PtTa2S2Se4 (P3m1)

This crystal was derived from HfTa2S2Se4 (P3m1) by replacing Hf by Pt.

Method
The geometry is from r2SCAN+D3(BJ) (VASP, 450 eV cutoff) under symmetry constraints. Single-point runs followed with the hybrid HSE06+D3(BJ) (VASP). Values from rev-vdW-DF2 (VASP) follow a separate relaxation.

Computing times, on virtual CPUs of a shared Intel Xeon server
Method | k-points | One run
r2SCAN+D3(BJ) (VASP) | 11×11×2 | not given
r2SCAN+D3(BJ) (GPAW) | 11×11×2 | 2.3 min on 8 CPUs
rev-vdW-DF2 (VASP) | 11×11×2 | not given
TM (VASP) | 11×11×2 | not given
r2SCAN+rVV10 (VASP) | 11×11×2 | not given
HSE06+D3(BJ) (VASP) | 10×10×2 | not given
RPA@r2SCAN (VASP) | n/a | not given
One run is the wall time to compute the 9-atom cell from scratch, at fixed geometry with those k-points, plus any analysis of its bands, orbitals and charges, which differs between methods. HSE06+D3(BJ) (VASP) takes its exact exchange from every second k-point along each axis. The RPA's time for a cell covers about twenty starts of its program, on the primitive cell and several k-meshes, which count as one run.

A machine-learned potential finds that this structure, once disturbed, distorts and gains at least 14 meV per atom. The formation energy's elemental references include the S8 molecule. HSE06+D3(BJ) tends to make a metal's bands too wide and its moments too large, so a GGA is often nearer to measurement. The density of states is a broadened average over interpolated bands, and can be 20% or more from the value at the Fermi level itself.

Structure
data_PtTa2S2Se4
_symmetry_space_group_name_H-M 'P3m1'
_symmetry_Int_Tables_number 156
_cell_length_a 3.452
_cell_length_b 3.452
_cell_length_c 18.874
_cell_angle_alpha 90
_cell_angle_beta 90
_cell_angle_gamma 120
loop_
_atom_site_label
_atom_site_fract_x
_atom_site_fract_y
_atom_site_fract_z
S1 0.3333 0.6667 0.0745
S2 0.3333 0.6667 0.928
Se1 0 0 0.5986
Se2 0 0 0.7742
Se3 0.3333 0.6667 0.2557
Se4 0.3333 0.6667 0.4315
Pt1 0 0 0.9953
Ta1 0 0 0.3433
Ta2 0.3333 0.6667 0.6862

Properties
Property | Method and value
Formation energy (eV/atom) | r2SCAN+D3(BJ) gives −0.561, rev-vdW-DF2 gives −0.498
Volume per atom (Å³) | r2SCAN+D3(BJ) gives 21.65, rev-vdW-DF2 gives 21.63
Density of states at E_F (states/eV per atom) | r2SCAN+D3(BJ) gives 0.68, HSE06+D3(BJ) gives 0.44, rev-vdW-DF2 gives 0.77

It has no band gap in r2SCAN+D3(BJ). It has none in HSE06+D3(BJ) either.

Stability
The RPA's numerical error is about 5 meV per atom in a crystal with a clear gap and 15 in one without, or at times three times that, so it doesn't resolve smaller differences. In RPA@r2SCAN (VASP), at the r2SCAN+D3(BJ) geometry, this crystal's formation energy from the elements is −0.529 eV/atom.